Mn2Co6As2P (Pmmn)

The starting structure is that of Mo2Ni6P3 (Pmmn), with Ni replaced by Co, the P on one of its sites replaced by As, and Mo replaced by Mn.

VASP relaxed the atoms and the lattice in PBE, with PBE PAW potentials (P, Mn_pv, Co, As), a 520 eV cutoff, Gaussian smearing of 0.1 eV and 8×2×5 k-points along the computed cell's own vectors. The spins are collinear and spin–orbit coupling is left out, so no moment has an orbital part. An atom's moment is the part within a sphere round it, so the atoms' moments needn't add up to the cell's. In a test, such moments on V to Ni lay typically 0.2 to 0.4 μB from measured ordered moments. In a test, a search of spin orders like the one below ended with antiparallel spins for three in four known antiferromagnets, and with parallel ones for seven in eight ferromagnets.

Computing times, on virtual CPUs of a shared Intel Xeon server
Method | k-points | Work | Runs | Total CPU time
PBE (VASP) | 8×2×5 | 1 cell of 22 atoms, relaxed | 5 | 8.3 h
A total includes any relaxation, mostly from another method's geometry, and further runs for band edges, spin states, other properties or references, whose cells and meshes can differ.

The PBE formation energy is against the pure elements, each relaxed by the same method, and has no fitted corrections. In a test on known compounds, such values lay typically 0.05 eV per atom from measured enthalpies, and over 0.18 in one case of ten. It doesn't show whether the crystal is stable against other compounds.

The crystal is orthorhombic (Pmmn). Its 22-atom cell in JSON:
{"lattice_angstrom": [[3.4641, 0.0, 0.0], [0.0, 12.8659, 0.0], [0.0, 0.0, 5.9136]], "species": ["P", "P", "Mn", "Mn", "Mn", "Mn", "Co", "Co", "Co", "Co", "Co", "Co", "Co", "Co", "Co", "Co", "Co", "Co", "As", "As", "As", "As"], "fractional": [[0.0, 0.0, 0.6721], [0.5, 0.5, 0.3279], [0.5, 0.6718, 0.1445], [0.0, 0.8282, 0.8555], [0.0, 0.1718, 0.8555], [0.5, 0.3282, 0.1445], [0.5, 0.1004, 0.5602], [0.5, 0.0, 0.9202], [0.5, 0.7143, 0.6238], [0.0, 0.5, 0.0798], [0.0, 0.7857, 0.3762], [0.0, 0.2143, 0.3762], [0.5, 0.5, 0.7105], [0.0, 0.0, 0.2895], [0.5, 0.8996, 0.5602], [0.5, 0.2857, 0.6238], [0.0, 0.6004, 0.4398], [0.0, 0.3996, 0.4398], [0.0, 0.3669, 0.829], [0.5, 0.8669, 0.171], [0.5, 0.1331, 0.171], [0.0, 0.6331, 0.829]]}

Spin moments in μB, in the same order of atoms:
PBE: −0.05 −0.05 3.01 3.01 3.01 3.01 0.73 0.21 1.19 0.21 1.19 1.19 0.69 0.69 0.73 1.19 0.73 0.73 −0.07 −0.07 −0.07 −0.07

Property | Method and value
Net spin moment of the 22-atom cell | PBE gives 21.02 μB
Formation energy | PBE gives −0.202 eV/atom
Volume | PBE gives 11.98 Å³ per atom

In PBE the state given has parallel spins, and no gap or one of under 0.1 eV. Its spins started with sizes of 4 μB on Mn and 2.5 μB on Co. The crystal was first relaxed from a start with parallel spins, and two other patterns of signs were then tried at that geometry. The first state is the one given. The nearest other had antiparallel spins that cancel, and lay 27 meV per atom of Co or Mn above it. An order that wasn't tried may lie lower. The relaxation kept the symmetry of the atoms and their starting spins. Any distortions of under 0.02 Å were then averaged out.